Relaxed structures: NbN

One point defect at a time was put into NbN: N vacancy; Nb vacancy; H interstitial. The perfect cell has 36 atoms. Its lattice was held, and the atoms relaxed.

A neutral N vacancy in NbN (I41md), 36-atom cell, spin-polarized, relaxed in PBE:
{"group": "Imm2", "cell": {"a": 8.736, "b": 8.736, "c": 10.335}, "sites": [["N", "2a", 0, 0, 0.4982], ["N", "4c", 0.1642, 0.5, 0.9974], ["N", "4c", 0.1668, 0, 0.2482], ["N", "4d", 0, 0.1673, 0.7496], ["N", "4d", 0, 0.3332, 0.4998], ["N", "8e", 0.1667, 0.3339, 0.2493], ["N", "8e", 0.1675, 0.1657, 0.9992], ["Nb", "2a", 0, 0, 0.9172], ["Nb", "2b", 0, 0.5, 0.1673], ["Nb", "4c", 0.1659, 0.5, 0.4172], ["Nb", "4c", 0.1663, 0, 0.6678], ["Nb", "4d", 0, 0.1669, 0.1672], ["Nb", "4d", 0, 0.3318, 0.9196], ["Nb", "8e", 0.1664, 0.332, 0.6659], ["Nb", "8e", 0.1674, 0.166, 0.4161]]}

A neutral Nb vacancy in NbN (I41md), 36-atom cell, spin-polarized, relaxed in PBE:
{"group": "Imm2", "cell": {"a": 8.736, "b": 8.736, "c": 10.335}, "sites": [["N", "2a", 0, 0, 0.5015], ["N", "2b", 0, 0.5, 0.7483], ["N", "4c", 0.1637, 0, 0.2483], ["N", "4c", 0.173, 0.5, 0.9899], ["N", "4d", 0, 0.1666, 0.7489], ["N", "4d", 0, 0.3346, 0.4982], ["N", "8e", 0.1657, 0.1659, 0.9995], ["N", "8e", 0.1743, 0.3245, 0.2546], ["Nb", "2a", 0, 0, 0.9166], ["Nb", "4c", 0.169, 0.5, 0.4116], ["Nb", "4c", 0.1771, 0, 0.666], ["Nb", "4d", 0, 0.1743, 0.1699], ["Nb", "4d", 0, 0.3358, 0.9178], ["Nb", "8e", 0.1666, 0.3334, 0.6675], ["Nb", "8e", 0.1677, 0.1662, 0.4164]]}

A neutral H interstitial in NbN (I41md), 36-atom cell, relaxed in PBE:
{"group": "Imm2", "cell": {"a": 8.736, "b": 8.736, "c": 10.335}, "sites": [["H", "2b", 0, 0.5, 0.9968], ["N", "2a", 0, 0, 0.1654], ["N", "2b", 0, 0.5, 0.416], ["N", "4c", 0.166, 0, 0.9159], ["N", "4c", 0.1662, 0.5, 0.6648], ["N", "4d", 0, 0.1664, 0.4151], ["N", "4d", 0, 0.3321, 0.1676], ["N", "8e", 0.1665, 0.1659, 0.6659], ["N", "8e", 0.1686, 0.3316, 0.9137], ["Nb", "2a", 0, 0, 0.5843], ["Nb", "2b", 0, 0.5, 0.8273], ["Nb", "4c", 0.1663, 0, 0.334], ["Nb", "4c", 0.1719, 0.5, 0.0872], ["Nb", "4d", 0, 0.1665, 0.8342], ["Nb", "4d", 0, 0.3328, 0.5832], ["Nb", "8e", 0.1664, 0.1669, 0.0841], ["Nb", "8e", 0.1667, 0.3334, 0.3345]]}
